Orthorhombic Mn3Ni3Ge2 from first principles

This crystal was derived from Mn3Co3Ge2 (Amm2; itself made from Fe3Sn by substitution) by replacing Co by Ni.

PBE: plane-wave DFT (VASP), gave the structure
PET-OMat-S: machine-learned potential, relaxed for itself

Computing times, on virtual CPUs of a shared server
Method | k-points | One run
PBE (VASP) | 9×8×8 | 2.9 min on 6 CPUs
PET-OMat-S | n/a | under 1 s on 1 CPU
One run is the wall time to compute the 8-atom cell from scratch, at fixed geometry with those k-points, plus any analysis of its bands, orbitals and charges, which differs between methods.

The density of states is a broadened average over interpolated bands, and can be 20% or more from the value at the Fermi level itself. The formation energy's elemental references include antiferromagnetic fcc Mn. The spins were started parallel, and another order may lie lower.

Property | Method and value
Formation energy (eV/atom) | PBE gives −0.127, PET-OMat-S gives −0.142
Spin moment per atom (μB) | PBE gives 0.83
Volume per atom (Å³) | PBE gives 11.96, PET-OMat-S gives 11.82
Bulk modulus (GPa) | PET-OMat-S gives 93
Density of states at E_F (states/eV per atom) | PBE gives 0.93

It has no band gap in PBE, and the states at the Fermi level are mainly Mn d and Ni d.

At 0 K, PET-OMat-S finds no imaginary vibration in a supercell of 64 atoms.

data_Mn3Ni3Ge2
_symmetry_space_group_name_H-M 'Amm2'
_symmetry_Int_Tables_number 38
_cell_length_a 4.119
_cell_length_b 5.165
_cell_length_c 8.999
_cell_angle_alpha 90
_cell_angle_beta 90
_cell_angle_gamma 90
loop_
_atom_site_label
_atom_site_fract_x
_atom_site_fract_y
_atom_site_fract_z
Mn1 0 0.2605 0.4166
Mn2 0.5 0 0.8411
Ni1 0 0 0.1681
Ni2 0.5 0.2516 0.0829
Ge1 0 0 0.6634
Ge2 0.5 0 0.3284